Relaxed structures: Pt2Ni3Al5

Biaxial strain was applied to Pt2Ni3Al5 in the (001) plane. Positive strain is tensile. Indices refer to the conventional cell of the ordered crystal (C2/m). On the cubic axes of the simpler crystal in which Ni and Pt aren't told apart, (001) is of the type {221}. The atoms and the rest of the lattice relaxed, so that the only stress is the imposed one.

Pt2Ni3Al5 (C2/m), relaxed in r2SCAN:
{"group": "C2/m", "cell": {"a": 12.776, "b": 4.124, "c": 5.137, "beta": 107.62}, "sites": [["Al", "2d", 0, 0.5, 0.5], ["Al", "4i", 0.1049, 0, 0.8996], ["Al", "4i", 0.2007, 0.5, 0.2793], ["Ni", "2b", 0, 0.5, 0], ["Ni", "4i", 0.1962, 0.5, 0.796], ["Pt", "4i", 0.1035, 0, 0.392]]}

Pt2Ni3Al5 (C2/m), relaxed in PBEsol:
{"group": "C2/m", "cell": {"a": 12.709, "b": 4.129, "c": 5.129, "beta": 107.3}, "sites": [["Al", "2d", 0, 0.5, 0.5], ["Al", "4i", 0.1049, 0, 0.9004], ["Al", "4i", 0.2005, 0.5, 0.2785], ["Ni", "2b", 0, 0.5, 0], ["Ni", "4i", 0.1962, 0.5, 0.7934], ["Pt", "4i", 0.1033, 0, 0.3931]]}

Pt2Ni3Al5 (C2/m), relaxed in HSE06:
{"group": "C2/m", "cell": {"a": 12.437, "b": 4.188, "c": 5.134, "beta": 105.55}, "sites": [["Al", "2d", 0, 0.5, 0.5], ["Al", "4i", 0.1048, 0, 0.9046], ["Al", "4i", 0.1996, 0.5, 0.2759], ["Ni", "2b", 0, 0.5, 0], ["Ni", "4i", 0.1974, 0.5, 0.7874], ["Pt", "4i", 0.1026, 0, 0.3981]]}

Pt2Ni3Al5 (C2/m), -1.5% biaxial strain in the (001) plane, relaxed in r2SCAN (doubtful):
{"group": "C2/m", "cell": {"a": 12.585, "b": 4.061, "c": 5.177, "beta": 106.81}, "sites": [["Al", "2d", 0, 0.5, 0.5], ["Al", "4i", 0.1043, 0, 0.9016], ["Al", "4i", 0.2011, 0.5, 0.2765], ["Ni", "2b", 0, 0.5, 0], ["Ni", "4i", 0.1958, 0.5, 0.7958], ["Pt", "4i", 0.1038, 0, 0.3941]]}

Pt2Ni3Al5 (C2/m), -1.5% biaxial strain in the (001) plane, relaxed in PBEsol:
{"group": "C2/m", "cell": {"a": 12.518, "b": 4.067, "c": 5.17, "beta": 106.44}, "sites": [["Al", "2d", 0, 0.5, 0.5], ["Al", "4i", 0.1043, 0, 0.9023], ["Al", "4i", 0.2009, 0.5, 0.2753], ["Ni", "2b", 0, 0.5, 0], ["Ni", "4i", 0.1957, 0.5, 0.7923], ["Pt", "4i", 0.1037, 0, 0.3951]]}

Pt2Ni3Al5 (C2/m), -1.5% biaxial strain in the (001) plane, relaxed in HSE06:
{"group": "C2/m", "cell": {"a": 12.263, "b": 4.123, "c": 5.177, "beta": 104.95}, "sites": [["Al", "2d", 0, 0.5, 0.5], ["Al", "4i", 0.1044, 0, 0.9055], ["Al", "4i", 0.1999, 0.5, 0.2723], ["Ni", "2b", 0, 0.5, 0], ["Ni", "4i", 0.1965, 0.5, 0.7852], ["Pt", "4i", 0.1031, 0, 0.3987]]}

Pt2Ni3Al5 (C2/m), +1.5% biaxial strain in the (001) plane, relaxed in r2SCAN:
{"group": "C2/m", "cell": {"a": 12.969, "b": 4.185, "c": 5.104, "beta": 108.5}, "sites": [["Al", "2d", 0, 0.5, 0.5], ["Al", "4i", 0.1053, 0, 0.8964], ["Al", "4i", 0.2003, 0.5, 0.2804], ["Ni", "2b", 0, 0.5, 0], ["Ni", "4i", 0.1963, 0.5, 0.7948], ["Pt", "4i", 0.1037, 0, 0.389]]}

Pt2Ni3Al5 (C2/m), +1.5% biaxial strain in the (001) plane, relaxed in PBEsol:
{"group": "C2/m", "cell": {"a": 12.9, "b": 4.191, "c": 5.095, "beta": 108.23}, "sites": [["Al", "2d", 0, 0.5, 0.5], ["Al", "4i", 0.1054, 0, 0.8976], ["Al", "4i", 0.2001, 0.5, 0.28], ["Ni", "2b", 0, 0.5, 0], ["Ni", "4i", 0.1964, 0.5, 0.7928], ["Pt", "4i", 0.1033, 0, 0.3902]]}

Pt2Ni3Al5 (C2/m), +1.5% biaxial strain in the (001) plane, relaxed in HSE06:
{"group": "C2/m", "cell": {"a": 12.635, "b": 4.249, "c": 5.097, "beta": 106.41}, "sites": [["Al", "2d", 0, 0.5, 0.5], ["Al", "4i", 0.1055, 0, 0.9033], ["Al", "4i", 0.1994, 0.5, 0.2796], ["Ni", "2b", 0, 0.5, 0], ["Ni", "4i", 0.1979, 0.5, 0.7901], ["Pt", "4i", 0.102, 0, 0.3964]]}

Pt2Ni3Al5 (C2/m), +3% biaxial strain in the (001) plane, relaxed in r2SCAN:
{"group": "C2/m", "cell": {"a": 13.161, "b": 4.247, "c": 5.077, "beta": 109.42}, "sites": [["Al", "2d", 0, 0.5, 0.5], ["Al", "4i", 0.1056, 0, 0.892], ["Al", "4i", 0.1999, 0.5, 0.2804], ["Ni", "2b", 0, 0.5, 0], ["Ni", "4i", 0.1963, 0.5, 0.7926], ["Pt", "4i", 0.1044, 0, 0.385]]}

Pt2Ni3Al5 (C2/m), +3% biaxial strain in the (001) plane, relaxed in PBEsol:
{"group": "C2/m", "cell": {"a": 13.091, "b": 4.253, "c": 5.069, "beta": 109.21}, "sites": [["Al", "2d", 0, 0.5, 0.5], ["Al", "4i", 0.1057, 0, 0.8931], ["Al", "4i", 0.1997, 0.5, 0.2801], ["Ni", "2b", 0, 0.5, 0], ["Ni", "4i", 0.1964, 0.5, 0.7909], ["Pt", "4i", 0.104, 0, 0.3861]]}

Pt2Ni3Al5 (C2/m), +3% biaxial strain in the (001) plane, relaxed in HSE06:
{"group": "C2/m", "cell": {"a": 12.82, "b": 4.312, "c": 5.066, "beta": 107.42}, "sites": [["Al", "2d", 0, 0.5, 0.5], ["Al", "4i", 0.1063, 0, 0.9014], ["Al", "4i", 0.1992, 0.5, 0.2824], ["Ni", "2b", 0, 0.5, 0], ["Ni", "4i", 0.1973, 0.5, 0.7914], ["Pt", "4i", 0.1018, 0, 0.3937]]}

Pt2Ni3Al5 (C2/m), +3% biaxial strain in the (001) plane, other dimensions held, relaxed in r2SCAN:
{"group": "C2/m", "cell": {"a": 13.16, "b": 4.247, "c": 5.151, "beta": 108.12}, "sites": [["Al", "2d", 0, 0.5, 0.5], ["Al", "4i", 0.1045, 0, 0.8962], ["Al", "4i", 0.2003, 0.5, 0.2821], ["Ni", "2b", 0, 0.5, 0], ["Ni", "4i", 0.1954, 0.5, 0.797], ["Pt", "4i", 0.1049, 0, 0.3901]]}

Pt2Ni3Al5 (C2/m), +3% biaxial strain in the (001) plane, other dimensions held, relaxed in PBEsol:
{"group": "C2/m", "cell": {"a": 13.09, "b": 4.253, "c": 5.143, "beta": 107.78}, "sites": [["Al", "2d", 0, 0.5, 0.5], ["Al", "4i", 0.1045, 0, 0.8976], ["Al", "4i", 0.2001, 0.5, 0.2819], ["Ni", "2b", 0, 0.5, 0], ["Ni", "4i", 0.1954, 0.5, 0.7951], ["Pt", "4i", 0.1044, 0, 0.3917]]}

Pt2Ni3Al5 (C2/m), +3% biaxial strain in the (001) plane, other dimensions held, relaxed in HSE06:
{"group": "C2/m", "cell": {"a": 12.823, "b": 4.312, "c": 5.147, "beta": 106.1}, "sites": [["Al", "2d", 0, 0.5, 0.5], ["Al", "4i", 0.1048, 0, 0.9034], ["Al", "4i", 0.1994, 0.5, 0.2819], ["Ni", "2b", 0, 0.5, 0], ["Ni", "4i", 0.1968, 0.5, 0.7932], ["Pt", "4i", 0.103, 0, 0.3978]]}
